Crystal record: Li3Mn4CoO8 (C2/m)

The starting structure is Materials Project mp-755577.

Method
VASP relaxed the atoms and the lattice in PBE+U, with PBE PAW potentials (Li_sv, O, Mn_pv, Co), a 520 eV cutoff, Gaussian smearing of 0.05 eV, U = 3.9 eV on Mn d, U = 3.32 eV on Co d and 5×5×5 k-points along the computed cell's own vectors. r2SCAN was run once at that geometry, with no U, from the same starting spins. The spins are collinear and spin–orbit coupling is left out, so no moment has an orbital part. An atom's moment is the part within a sphere round it, so the atoms' moments needn't add up to the cell's. In a test, such moments on V to Ni lay typically 0.2 to 0.4 μB from measured ordered moments. In a test, a search of spin orders like the one below ended with antiparallel spins for three in four known antiferromagnets, and with parallel ones for seven in eight ferromagnets.

Computing times, on virtual CPUs of a shared Intel Xeon server
Method | k-points | Work | Runs | Total CPU time
PBE+U (VASP) | 5×5×5 | 1 cell of 16 atoms, relaxed | 46 | 21 h
r2SCAN (VASP) | 5×5×5 | 1 cell of 16 atoms, fixed geometry | 1 | 48 min
A total includes any relaxation, mostly from another method's geometry, and further runs for band edges, spin states, other properties or references, whose cells and meshes can differ.

In a metal, r2SCAN tends to overstate moments. The PBE+U formation energy is against the pure elements, each relaxed by the same method but with no U on Mn or Co. It includes the fitted corrections of Wang et al. (2021) that the Materials Project uses: −0.687 eV for each O, −1.668 eV for each Mn and −1.638 eV for each Co. In a test on known compounds, such values lay typically 0.05 eV per atom from measured enthalpies, and over 0.18 in one case of ten. It doesn't show whether the crystal is stable against other compounds.

Results
Net spin moment of the 16-atom cell: PBE+U gives 4.00 μB, r2SCAN gives 4.09 μB
Formation energy: PBE+U gives −2.019 eV/atom
Volume: PBE+U gives 9.72 Å³ per atom

In PBE+U the state given has antiparallel spins that don't cancel, and no gap or one of under 0.1 eV. Its spins started with sizes of 5 μB on Mn and 4 μB on Co. The crystal was first relaxed from a start with parallel spins, and two other patterns of signs were then tried at that geometry. The lower lay 20 meV per atom of Co or Mn below the first state, so it was relaxed in its turn and is the one given. The first had parallel spins, with a net moment of 20.00 μB for this cell. An order that wasn't tried may lie lower. The same was done from low starting moments on Co, which ended 32 meV per atom higher, with up to 0.9 μB on Co. The relaxation kept the symmetry of the atoms and their starting spins. Any distortions of under 0.02 Å were then averaged out.

Structure
The crystal is monoclinic, C2/m (No. 12), with a = 10.302 Å, b = 6.115 Å, c = 6.141 Å, β = 126.5°. These and the sites are of the conventional cell, and the computed one has 16 atoms.

Element | Site | Position | Spin moment in PBE+U (μB) | Spin moment in r2SCAN (μB)
Li | 4f | 1/4, 1/4, 1/2 | 0.00 | 0.00
Li | 2c | 0, 0, 1/2 | 0.00 | 0.00
O | 4i | 0.7502, 0, 0.2073 | 0.09 | 0.08
O | 8j | 0.4884, 0.2477, 0.2360 | 0.06 | 0.09
O | 4i | 0.2564, 0, 0.2768 | −0.12 | −0.09
Mn | 2d | 0, 1/2, 1/2 | 4.24 | 4.12
Mn | 2a | 0, 0, 0 | 4.41 | 4.28
Mn | 4e | 1/4, 1/4, 0 | −3.85 | −3.70
Co | 2b | 0, 1/2, 0 | 2.68 | 2.62